Crystal record: Sr2InAg4Ga3 (P-4m2)

Sr2InAg4Ga3 was modelled from Sr2MgAg4Ga3 (P-4m2) by replacing Mg by In.

Method
VASP relaxed the cell in r2SCAN, with PBE PAW potentials (Ga_d, Sr_sv, Ag, In_d), a 450 eV cutoff, Gaussian smearing of 0.1 eV. A copy was also relaxed with PBEsol (GPAW) and the machine-learned potential PET-OMAD-S.

Computing times, on virtual CPUs of a shared Intel Xeon server
Method | k-points | One run
r2SCAN (VASP) | 8×8×3 | not given
PBEsol (GPAW) | 8×8×3 | 2.8 min on 2 CPUs
SCAN (VASP) | 8×8×3 | not given
MS0 (VASP) | 8×8×3 | not given
PET-OMAD-S | n/a | under 1 s on 1 CPU
One run is the wall time to compute the 10-atom cell from scratch, at fixed geometry with those k-points, plus any analysis of its bands, orbitals and charges, which differs between methods.

Optical values are for the mean permittivity over polarisations, from direct transitions, broadened by 0.1 eV or more, and lack excitons, local fields and phonons. They have a k-mesh of their own (12×12×4), which can leave them a few per cent off. Free electrons have Gaussian fillings of 0.2 eV here, and an assumed damping of 0.1 eV. In tests on known metals, the reflectance of orange or red light was typically 5 points off, but up to 30 in coloured ones such as copper and gold. In tests on known crystals, the index and extinction at 193 nm were typically 0.1 off, and at times 0.6.

Structure
The crystal is tetragonal (P-4m2). Its primitive cell in JSON:
{"lattice_angstrom": [[4.5145, 0.0, 0.0], [0.0, 4.5145, 0.0], [0.0, 0.0, 11.1143]], "species": ["In", "Ga", "Ga", "Ga", "Sr", "Sr", "Ag", "Ag", "Ag", "Ag"], "fractional": [[0.0, 0.0, 0.0], [0.5, 0.5, 0.0], [0.0, 0.5, 0.6213], [0.5, 0.0, 0.3787], [0.0, 0.5, 0.2574], [0.5, 0.0, 0.7426], [0.5, 0.5, 0.5], [0.0, 0.0, 0.5], [0.0, 0.5, 0.855], [0.5, 0.0, 0.145]]}

Properties
Property | r2SCAN | PBEsol | PET-OMAD-S
Formation energy (eV/atom) | −0.325 | −0.330 | −0.320
Volume per atom (Å³) | 22.65 | 21.98 | 21.98
Reflectance at 589 nm (%) | 76.8 | 77.5 | n/a
Refractive index at 589 nm | 1.31 | 1.15 | n/a
Extinction coefficient at 193 nm | 1.67 | 1.74 | n/a
Bulk modulus (GPa) | n/a | n/a | 60

It has no band gap in r2SCAN.

Stability
At 0 K, PET-OMAD-S finds no imaginary vibration in a supercell of 40 atoms.